Crystal record: Sc4OSe3 (Cmmm)

This crystal was modelled from Sc4CSe3 (Cmmm) by replacing C by O.

How was it computed?
We optimised the atoms and lattice with plane-wave r2SCAN, keeping the symmetry. For comparison we relaxed it with the hybrid HSE06, PBEsol and the machine-learned potential MACE-MPA-0.

Computing times, on virtual CPUs of a shared AMD EPYC server
Method | k-points | One run
r2SCAN | 6×6×10 | 69 s on 1 CPU
PBEsol | 6×6×10 | 37 s on 1 CPU
r2SCAN+D3(BJ) | 6×6×10 | 36 s on 1 CPU
HSE06 | 5×5×8 | 54 s on 4 CPUs
MACE-MPA-0 | n/a | under 1 s on 1 CPU
One run is the wall time to compute the 8-atom cell from scratch, at fixed geometry with those k-points, plus any analysis of its bands, orbitals and charges, which differs between methods.

HSE06 tends to make a metal's bands too wide and its moments too large, so a GGA is often nearer to measurement. The density of states is a broadened average over interpolated bands, and can be 20% or more from the value at the Fermi level itself. A review of the runs doubts the density of states, as the average over energy may be far from the value at the Fermi level itself, and can even change the other way.

Where are the atoms?
Orthorhombic, Cmmm (No. 65), with a = 7.481 Å, b = 10.552 Å, c = 3.666 Å
O 2c (0, 1/2, 1/2)
Sc 4g (0.293, 0, 0), 4j (0, 0.2874, 1/2)
Se 2d (0, 0, 1/2), 4e (1/4, 1/4, 0)

What does the calculation predict?
Property | r2SCAN | HSE06 | PBEsol | MACE-MPA-0
Formation energy (eV/atom) | −2.000 | −1.901 | −1.881 | −1.839
Volume per atom (Å³) | 18.09 | 17.93 | 17.49 | 18.33
Bulk modulus (GPa) | n/a | n/a | 101 | 80
Density of states at E_F (states/eV per atom) | 0.41 | 0.25 | 0.43 | n/a
Shear modulus (GPa) | n/a | n/a | 58 | 48
Debye temperature from elasticity (K) | n/a | n/a | 428 | 390
Highest phonon at Γ (cm⁻¹) | n/a | n/a | 360 | 357

It has no band gap in r2SCAN, and the states at the Fermi level are mainly Sc d. It has none in HSE06 either.

What is known of its stability?
At 0 K, r2SCAN finds an imaginary vibration in a supercell of 128 atoms, which may only come from too few k-points, though PBEsol finds no imaginary vibration in a supercell of 128 atoms.